Magnetic moments of Y2Mn2AlB2 (C2/c)

The starting structure is that of La2Os2AlB2 (C2/c), with Os replaced by Mn, and La replaced by Y.

Method
VASP relaxed the atoms and the lattice in PBE, with PBE PAW potentials (B, Al, Mn_pv, Y_sv), a 520 eV cutoff, Gaussian smearing of 0.1 eV and 5×5×3 k-points along the computed cell's own vectors. The spins are collinear and spin–orbit coupling is left out, so no moment has an orbital part. An atom's moment is the part within a sphere round it, so the atoms' moments needn't add up to the cell's.

Computing times, on virtual CPUs of a shared Intel Xeon server
Method | k-points | Work | Runs | Total CPU time
PBE (VASP) | 5×5×3 | 1 cell of 28 atoms, relaxed | 5 | 16 h
A total includes any relaxation, mostly from another method's geometry, and further runs for band edges, spin states, other properties or references, whose cells and meshes can differ.

The PBE formation energy is against the pure elements, each relaxed by the same method, and has no fitted corrections. In a test on known compounds, such values lay typically 0.05 eV per atom from measured enthalpies, and over 0.18 in one case of ten. It doesn't show whether the crystal is stable against other compounds.

Results
Net spin moment of the 28-atom cell: PBE gives 0.00 μB
Formation energy: PBE gives −0.308 eV/atom
Volume: PBE gives 14.73 Å³ per atom

In PBE the state given has no atom with a moment of 0.1 μB or more, and no gap or one of under 0.1 eV. Its spins started with sizes of 4 μB on Mn. The crystal was first relaxed from a start with parallel spins, and two other patterns of signs were then tried at that geometry. Both ended with much the same moments as the first. An order that wasn't tried may lie lower. The relaxation kept the symmetry of the atoms and their starting spins. Any distortions of under 0.02 Å were then averaged out.

Structure
The crystal is monoclinic, C2/c (No. 15), with a = 16.110 Å, b = 5.809 Å, c = 9.824 Å, β = 116.2°. These and the sites are of the conventional cell, and the computed one has 28 atoms.

Element | Site | Position | Spin moment in PBE (μB)
B | 8f | 0.1104, 0.3887, 0.4375 | 0.00
B | 8f | 0.3126, 0.4129, 0.1275 | 0.00
Al | 8f | 0.0778, 0.1034, 0.1026 | 0.00
Mn | 8f | 0.0703, 0.0802, 0.3579 | 0.00
Mn | 8f | 0.1766, 0.3260, 0.0135 | 0.00
Y | 8f | 0.2479, 0.3305, 0.3506 | 0.00
Y | 8f | 0.0578, 0.6069, 0.1658 | 0.00